Tetragonal LaSc4 from first principles

LaSc4 was modelled from YSc4 (I4/mmm) by replacing Y by Gd, then replacing Gd by La.

How was it computed?
The geometry is from PBEsol (420 eV cutoff) under symmetry constraints. Values from the machine-learned potential PET-OMat-S and r2SCAN follow a separate relaxation.

Computing times, on virtual CPUs of a shared AMD EPYC server
Method | k-points | One run
PBEsol | 7×7×7 | 88 s on 1 CPU
r2SCAN | 7×7×7 | 2.3 min on 1 CPU
PET-OMat-S | n/a | under 1 s on 1 CPU
One run is the wall time to compute the 10-atom cell from scratch, at fixed geometry with those k-points, plus any analysis of its bands, orbitals and charges, which differs between methods.

The density of states is a broadened average over interpolated bands, and can be 20% or more from the value at the Fermi level itself.

Where are the atoms?
data_LaSc4
_symmetry_space_group_name_H-M 'I4/mmm'
_symmetry_Int_Tables_number 139
_cell_length_a 3.307
_cell_length_b 3.307
_cell_length_c 23.472
_cell_angle_alpha 90
_cell_angle_beta 90
_cell_angle_gamma 90
loop_
_atom_site_label
_atom_site_fract_x
_atom_site_fract_y
_atom_site_fract_z
Sc1 0 0 0.2031
Sc2 0 0 0.391
La1 0 0 0

What does the calculation predict?
Property | PBEsol | PET-OMat-S | r2SCAN
Formation energy (eV/atom) | 0.072 | 0.078 | 0.080
Volume per atom (Å³) | 25.68 | 27.04 | 27.29
Bulk modulus (GPa) | 48 | 42 | 45
Density of states within 0.4 eV of E_F (states/eV per atom) | 1.76 | n/a | 1.74
Shear modulus (GPa) | 21 | 21 | 15
Debye temperature from elasticity (K) | 255 | 254 | 215

It has no band gap in PBEsol, and the states at the Fermi level are mainly Sc d.

What is known of its stability?
At 0 K, PBEsol finds no imaginary vibration at the zone centre, though r2SCAN finds a vibration that is very soft or unstable. In PBEsol it is unstable against its elements.